Computed properties of Ti6PdIn (Pm-3)

The starting structure is a calculated one from the Open Quantum Materials Database.

Method
Our DFT code relaxed the cell in r2SCAN, with our DFT code's soft PAW datasets, plane waves to 500 eV, Gaussian smearing of 0.1 eV. A copy was also relaxed with the hybrid HSE06 (our DFT code) and PBEsol (our DFT code).

Computing times, on virtual CPUs of a shared AMD EPYC server
Method | k-points | One run
r2SCAN (our DFT code) | 8×8×8 | 47 s on 1 CPU
PBEsol (our DFT code) | 8×8×8 | 30 s on 1 CPU
SCAN+rVV10 (VASP) | 8×8×8 | not given
r2SCAN+SOC (our DFT code) | 8×8×8 | 2.7 min on 2 CPUs
HISS (our DFT code) | 7×7×7 | 69 s on 8 CPUs
HSE06 (our DFT code) | 7×7×7 | 67 s on 8 CPUs
One run is the wall time to compute the 8-atom cell from scratch, at fixed geometry with those k-points, plus any analysis of its bands, orbitals and charges, which differs between methods.

The resistivity is only the part that phonons cause in a perfect, ordered crystal, by the Boltzmann equation with harmonic phonons and no thermal expansion. In tests, half of 74 compounds measured 1.1 to 2 times r2SCAN's value, or 1.2 to 2.1 times PBEsol's, in part from their defects. A quarter measured more, carbides often several times as much, and a few about a third less than was computed. With a mean free path under about 3 nm a real metal's resistivity begins to saturate. That is left out, and may be why PBEsol puts titanium's and vanadium's about 25% high. Vanadium's is 60% high in r2SCAN, which makes its coupling too strong. HSE06 tends to make a metal's bands too wide and its moments too large, so a GGA is often nearer to measurement.

Structure
The crystal is cubic (Pm-3). Its primitive cell in POSCAR format:
Ti6PdIn
1.0
5.1335 0 0
0 5.1335 0
0 0 5.1335
Ti Pd In
6 1 1
Direct
0.2416 0 0.5
0.7584 0 0.5
0.5 0.2416 0
0.5 0.7584 0
0 0.5 0.2416
0 0.5 0.7584
0 0 0
0.5 0.5 0.5

Properties
Property | r2SCAN | HSE06 | PBEsol
Formation energy (eV/atom) | −0.254 | −0.240 | −0.266
Volume per atom (Å³) | 16.91 | 16.84 | 16.41
Resistivity from phonons at 300 K (mean over directions), in μΩ cm | 69.3 | n/a | 65.4
Bulk modulus (GPa) | n/a | n/a | 132

It has no band gap in r2SCAN, and the states at the Fermi level are mainly Ti d. It has none in HISS or HSE06 either.

Stability
At 0 K, r2SCAN finds no imaginary vibration in a supercell of 64 atoms.